Relaxed structures: Ti2PdTe3Se3

In Ti2PdTe3Se3, a fraction x of the Ti atoms was replaced by Pt. Every composition used one cell of 9 atoms with 2 of these sites, and the atoms and the lattice relaxed.

Ti2PdTe3Se3 (R3), relaxed in vdW-DF3-opt2 (Quantum ESPRESSO):
{"group": "R3", "cell": {"a": 6.289, "c": 19.178}, "sites": [["Pd", "3a", 0, 0, 0.3375], ["Se", "9b", 0, 0.6661, 0.5882], ["Te", "9b", 0.0013, 0.3386, 0.4249], ["Ti", "3a", 0, 0, 0.6582], ["Ti", "3a", 0, 0, 0.992]]}

Ti2PdTe3Se3 (R3), relaxed in optB88-vdW (CP2K):
{"group": "R3", "cell": {"a": 6.438, "c": 19.388}, "sites": [["Pd", "3a", 0, 0, 0.3378], ["Se", "9b", 0.0005, 0.6667, 0.5901], ["Te", "9b", 0.0008, 0.338, 0.4228], ["Ti", "3a", 0, 0, 0.6585], ["Ti", "3a", 0, 0, 0.992]]}

TiPdPtTe3Se3 (R3), relaxed in rVV10 (our DFT code):
{"group": "R3", "cell": {"a": 6.688, "c": 17.483}, "sites": [["Pd", "3a", 0, 0, 0.3353], ["Pt", "3a", 0, 0, 0.0045], ["Se", "9b", 0.0002, 0.6734, 0.9205], ["Te", "9b", 0.0037, 0.3349, 0.4243], ["Ti", "3a", 0, 0, 0.6524]]}

TiPdPtTe3Se3 (R3), relaxed in vdW-DF3-opt2 (Quantum ESPRESSO) (doubtful: it relaxed to a cell whose proportions differ from the given one's by over 8%):
{"group": "R3", "cell": {"a": 6.596, "c": 17.026}, "sites": [["Pd", "3a", 0, 0, 0.3342], ["Pt", "3a", 0, 0, 0.0036], ["Se", "9b", 0.0009, 0.6746, 0.9193], ["Te", "9b", 0.0043, 0.3351, 0.426], ["Ti", "3a", 0, 0, 0.6533]]}

TiPdPtTe3Se3 (R3), relaxed in optB88-vdW (CP2K):
{"group": "R3", "cell": {"a": 6.654, "c": 17.978}, "sites": [["Pd", "3a", 0, 0, 0.3348], ["Pt", "3a", 0, 0, 0.0034], ["Se", "9b", 0.0002, 0.6732, 0.9226], ["Te", "9b", 0.0031, 0.3341, 0.4224], ["Ti", "3a", 0, 0, 0.6535]]}

PdPt2Te3Se3 (R3), relaxed in vdW-DF3-opt2 (Quantum ESPRESSO):
{"group": "R3", "cell": {"a": 6.824, "c": 15.035}, "sites": [["Pd", "3a", 0, 0, 0.668], ["Pt", "3a", 0, 0, 0.0001], ["Pt", "3a", 0, 0, 0.3341], ["Se", "9b", 0.0012, 0.6649, 0.7509], ["Te", "9b", 0.0001, 0.3328, 0.2394]]}

PdPt2Te3Se3 (R3), relaxed in optB88-vdW (CP2K):
{"group": "R3", "cell": {"a": 6.882, "c": 15.789}, "sites": [["Pd", "3a", 0, 0, 0.6678], ["Pt", "3a", 0, 0, 0.3338], ["Pt", "3a", 0, 0, 0], ["Se", "9b", 0.0011, 0.6644, 0.7485], ["Te", "9b", 0.0002, 0.333, 0.2421]]}
